Relaxed structures: HfTiSSe3

Sheets with different numbers of layers were taken from layered HfTiSSe3, stacked as in the bulk. Each sheet stands free in vacuum, and its atoms and in-plane lattice relaxed.

A sheet of HfTiSSe3 (Pm), 1 layer, relaxed in PBE+D3(BJ) (VASP):
12
Lattice="3.5832 0 0 0 12.402 0 0 0 16.2047" pbc="T T F"
Se 1.792 8.293 6.516
Se 0 11.33 6.46
S 1.792 2.176 6.748
S 0 5.08 6.692
Hf 1.792 0.037 8.053
Ti 0 3.098 8.114
Hf 1.792 6.157 8.08
Ti 0 9.29 8.069
Se 1.792 10.289 9.618
Se 0 1.076 9.713
Se 1.792 4.079 9.718
Se 0 7.304 9.692

A sheet of HfTiSSe3 (Pm), 2 layers, relaxed in PBE+D3(BJ) (VASP):
24
Lattice="3.5777 0 0 0 12.3848 0 0 0 22.1118" pbc="T T F"
Se 0 11.299 6.442
Se 1.789 8.298 6.508
S 1.789 2.165 6.708
S 0 5.078 6.658
Hf 1.789 0.036 8.023
Hf 1.789 6.158 8.044
Ti 0 3.09 8.08
Ti 0 9.279 8.086
Se 1.789 10.285 9.619
Se 0 1.073 9.677
Se 1.789 4.069 9.665
Se 0 7.286 9.675
Se 0 5.128 12.431
Se 1.789 2.109 12.471
S 0 11.274 12.59
S 1.789 8.344 12.651
Ti 0 3.097 14.016
Hf 1.789 6.235 14.02
Ti 0 9.295 13.993
Hf 1.789 12.343 14
Se 0 1.086 15.621
Se 1.789 4.083 15.582
Se 1.789 10.259 15.614
Se 0 7.3 15.654
